Orthorhombic SnPb4Ge5 from first principles

SnPb4Ge5 was modelled from SnSi4Ge5 (Imm2; itself made from SiGe by substitution) by replacing Si by Pb.

Structure relaxed by PBEsol in the program GPAW. Relaxed separately: the machine-learned potential PET-OMat-S.

Computing times, on virtual CPUs of a shared server
Method | k-points | One run
PBEsol (GPAW) | 8×8×8 | 6.4 min on 8 CPUs
SCAN (VASP) | 8×8×8 | not given
PET-OMat-S | n/a | under 1 s on 1 CPU
One run is the wall time to compute the 10-atom cell from scratch, at fixed geometry with those k-points, plus any analysis of its bands, orbitals and charges, which differs between methods.

The density of states is a broadened average over interpolated bands, and can be 20% or more from the value at the Fermi level itself.

Property | PBEsol | PET-OMat-S
Formation energy (eV/atom) | 0.218 | 0.214
Volume per atom (Å³) | 30.80 | 32.71
Bulk modulus (GPa) | n/a | 38
Density of states at E_F (states/eV per atom) | 0.14 | n/a

It has no band gap in PBEsol, and the states at the Fermi level are mainly Ge p and Pb p.

At 0 K, PET-OMat-S finds no imaginary vibration in a supercell of 40 atoms. In PBEsol it is unstable against its elements.

The crystal is orthorhombic (Imm2). Its primitive cell in POSCAR format:
SnPb4Ge5
1.0
0 -4.4351 0
0 0 6.2749
-11.068 2.2176 3.1375
Pb Ge Sn
4 5 1
Direct
0.0988 0.9011 0.1976
0.6987 0.3018 0.3973
0.3013 0.6991 0.6027
0.9012 0.0987 0.8024
0.5973 0.155 0.1946
0.2001 0.5528 0.4002
0.7999 0.953 0.5998
0.4027 0.3497 0.8054
0 0.7385 0
0.5 0.5004 0